Computed properties of Ti2MoAl5 (P4/mmm)

This crystal was built from Ti2TaAl5 (P4/mmm; itself made from Ti3Al5 by substitution) by replacing Ta by Mo.

Method
The geometry is from PBEsol (420 eV cutoff) under symmetry constraints. Values from the machine-learned potential PET-OMAD-S and r2SCAN follow a separate relaxation.

Computing times, on virtual CPUs of a shared Intel Xeon (Granite Rapids) server
Method | k-points | One run
PBEsol | 10×10×5 | 46 s on 1 CPU
r2SCAN | 10×10×5 | 2.4 min on 1 CPU
PET-OMAD-S | n/a | under 1 s on 1 CPU
One run is the wall time to compute the 8-atom cell from scratch, at fixed geometry with those k-points, plus any analysis of its bands, orbitals and charges, which differs between methods.

The resistivity is only the part that phonons cause in a perfect, ordered crystal, by the Boltzmann equation with harmonic phonons and no thermal expansion. In tests, half of 39 compounds measured 1.2 to 2 times PBEsol's, in part from their defects. A third measured more, carbides often several times as much, and a few somewhat less. The mean over directions is the inverse of the mean conductivity, and is near a polycrystal's value.

Structure
data_Ti2MoAl5
_symmetry_space_group_name_H-M 'P4/mmm'
_symmetry_Int_Tables_number 123
_cell_length_a 3.871
_cell_length_b 3.871
_cell_length_c 8.178
_cell_angle_alpha 90
_cell_angle_beta 90
_cell_angle_gamma 90
loop_
_atom_site_label
_atom_site_fract_x
_atom_site_fract_y
_atom_site_fract_z
Al1 0 0.5 0.2535
Al2 0 0 0
Ti1 0 0 0.5
Ti2 0.5 0.5 0
Mo1 0.5 0.5 0.5

Stability
At 0 K, PBEsol finds no imaginary vibration in a supercell of 144 atoms.

Properties
Property | PBEsol | PET-OMAD-S | r2SCAN
Formation energy (eV/atom) | −0.331 | −0.310 | −0.368
Volume per atom (Å³) | 15.32 | 15.34 | 15.49
Resistivity from phonons at 300 K (mean over directions), in μΩ cm | 43.1 | n/a | n/a
Bulk modulus (GPa) | 129 | 122 | 131

It has no band gap in PBEsol.